Relaxed structures: Ru4Co

Biaxial strain was applied to Ru4Co in the (0001) plane. Positive strain is tensile. Indices refer to the conventional cell of the ordered crystal (R-3m). On the cubic axes of the simpler crystal in which Co and Ru aren't told apart, (0001) is of the type {111}. The atoms and the rest of the lattice relaxed, so that the only stress is the imposed one.

Ru4Co (R-3m), -2.4% biaxial strain in the (0001) plane, spin-polarized, relaxed in PBE (Quantum ESPRESSO):
{"group": "R-3m", "cell": {"a": 2.61, "c": 32.717}, "sites": [["Co", "3a", 0, 0, 0], ["Ru", "6c", 0, 0, 0.2007], ["Ru", "6c", 0, 0, 0.3979]]}

Ru4Co (R-3m), -1.2% biaxial strain in the (0001) plane, spin-polarized, relaxed in PBE (Quantum ESPRESSO):
{"group": "R-3m", "cell": {"a": 2.642, "c": 32.541}, "sites": [["Co", "3a", 0, 0, 0], ["Ru", "6c", 0, 0, 0.2007], ["Ru", "6c", 0, 0, 0.398]]}

Ru4Co (R-3m), +1.2% biaxial strain in the (0001) plane, spin-polarized, relaxed in PBE (Quantum ESPRESSO):
{"group": "R-3m", "cell": {"a": 2.706, "c": 32.175}, "sites": [["Co", "3a", 0, 0, 0], ["Ru", "6c", 0, 0, 0.2009], ["Ru", "6c", 0, 0, 0.3981]]}

Ru4Co (R-3m), +2.4% biaxial strain in the (0001) plane, spin-polarized, relaxed in PBE (Quantum ESPRESSO):
{"group": "R-3m", "cell": {"a": 2.738, "c": 31.989}, "sites": [["Co", "3a", 0, 0, 0], ["Ru", "6c", 0, 0, 0.201], ["Ru", "6c", 0, 0, 0.3981]]}

Ru4Co (R-3m), +2.4% biaxial strain in the (0001) plane, other dimensions held, spin-polarized, relaxed in PBE (Quantum ESPRESSO):
{"group": "R-3m", "cell": {"a": 2.738, "c": 32.36}, "sites": [["Co", "3a", 0, 0, 0], ["Ru", "6c", 0, 0, 0.2009], ["Ru", "6c", 0, 0, 0.3983]]}
